Crystal record: Hg5ZnS2Te4 (P3m1)

Hg5ZnS2Te4 was modelled from Cd5ZnS2Te4 (P3m1; itself made from CdTe by substitution) by replacing Cd by Hg.

The geometry is from PBEsol (VASP, 450 eV cutoff) under symmetry constraints. Values from the machine-learned potential PET-MAD-S 1.6 and r2SCAN (GPAW) follow a separate relaxation.

Computing times, on virtual CPUs of a shared Intel Xeon server
Method | k-points | One run
PBEsol (VASP) | 7×7×1 | not given
r2SCAN (GPAW) | 7×7×1 | 4 min on 8 CPUs
PET-MAD-S 1.6 | n/a | under 1 s on 1 CPU
One run is the wall time to compute the 12-atom cell from scratch, at fixed geometry with those k-points, plus any analysis of its bands, orbitals and charges, which differs between methods.

The formation energy's elemental references include the S8 molecule.

Trigonal, P3m1 (No. 156), with a = 4.408 Å, c = 21.612 Å
S 1a (0, 0, 0.1163), 1a (0, 0, 0.6279)
Zn 1a (0, 0, 0.0094)
Hg 1b (1/3, 2/3, 0.1491), 1c (2/3, 1/3, 0.3309), 1a (0, 0, 0.5112), 1b (1/3, 2/3, 0.6611), 1c (2/3, 1/3, 0.8429)
Te 1b (1/3, 2/3, 0.2792), 1c (2/3, 1/3, 0.4592), 1b (1/3, 2/3, 0.7911), 1c (2/3, 1/3, 0.9716)

Property | Method and value
Formation energy (eV/atom) | PBEsol gives −0.181, PET-MAD-S 1.6 gives −0.264
Volume per atom (Å³) | PBEsol gives 30.30, PET-MAD-S 1.6 gives 31.09, r2SCAN gives 31.11
Bulk modulus (GPa) | PBEsol gives 47, r2SCAN gives 45
Shear modulus (GPa) | PBEsol gives 15, r2SCAN gives 14
Debye temperature from elasticity (K) | PBEsol gives 151, r2SCAN gives 149

It has no band gap in PBEsol. The hybrid r2SCANh in the program VASP has no result, as it failed a test of convergence.

At 0 K, PBEsol finds no imaginary vibration at the zone centre, though PET-MAD-S 1.6 finds a vibration that is very soft or unstable.